Tetragonal Eu2AgGa7 from first principles

The starting structure is Materials Project mp-1225364.

VASP relaxed the atoms and the lattice in PBE+U, with PBE PAW potentials (Ga_d, Ag, Eu), a 520 eV cutoff, Gaussian smearing of 0.1 eV, U = 6 eV on Eu f and 4×4×3 k-points along the computed cell's own vectors. The spins are collinear and spin–orbit coupling is left out, so no moment has an orbital part. An atom's moment is the part within a sphere round it, so the atoms' moments needn't add up to the cell's. In a test, a search of spin orders like the one below ended with antiparallel spins for three in four known antiferromagnets, and with parallel ones for seven in eight ferromagnets.

Computing times, on virtual CPUs of a shared Intel Xeon server
Method | k-points | Work | Runs | Total CPU time
PBE+U (VASP) | 4×4×3 | 1 cell of 20 atoms, relaxed | 24 | 55 h
A total includes any relaxation, mostly from another method's geometry, and further runs for band edges, spin states, other properties or references, whose cells and meshes can differ.

The PBE+U formation energy is against the pure elements, each relaxed by the same method, and has no fitted corrections. In a test on known compounds, such values lay typically 0.05 eV per atom from measured enthalpies, and over 0.18 in one case of ten. It doesn't show whether the crystal is stable against other compounds.

Property | Method and value
Net spin moment of the 20-atom cell | PBE+U gives 0.00 μB
Formation energy | PBE+U gives −0.421 eV/atom
Volume | PBE+U gives 21.44 Å³ per atom

In PBE+U the state given has antiparallel spins that cancel, and no gap or one of under 0.1 eV. Its spins started with sizes of 7 μB on Eu. The cell was doubled to hold this order. The crystal was first relaxed from a start with parallel spins, and two other patterns of signs were then tried at that geometry. The lower lay 2 meV per atom of Eu below the first state, so it was relaxed in its turn and is the one given. The first had parallel spins, with a net moment of 28.01 μB for this cell. So small a difference leaves the true order open. The relaxation kept the symmetry of the atoms and their starting spins. Any distortions of under 0.02 Å were then averaged out.

The crystal is tetragonal (P-4m2). Its 20-atom cell in extended XYZ format, in Å:
20
Lattice="-4.4209 -4.4209 0 -4.4209 4.4209 0 0 0 -10.9717" pbc="T T T"
Ga -4.421 -2.21 -6.97
Ga -6.631 0 -1.46
Ga -6.631 0 -4.002
Ga -4.421 -2.21 -9.511
Ga 0 0 0
Ga 0 0 -5.486
Ga -2.21 -2.21 0
Ga -4.421 2.21 -6.97
Ga -2.21 0 -1.46
Ga -2.21 0 -4.002
Ga -4.421 2.21 -9.511
Ga -4.421 0 0
Ga -4.421 0 -5.486
Ga -2.21 2.21 0
Ag -2.21 -2.21 -5.486
Ag -2.21 2.21 -5.486
Eu -6.631 0 -8.275
Eu -4.421 -2.21 -2.697
Eu -2.21 0 -8.275
Eu -4.421 2.21 -2.697

Spin moments in μB, in the same order of atoms:
PBE+U: 0.00 0.00 0.00 0.00 0.00 0.00 0.00 0.00 0.00 0.00 0.00 0.00 0.00 0.00 0.00 0.00 6.73 6.73 −6.73 −6.73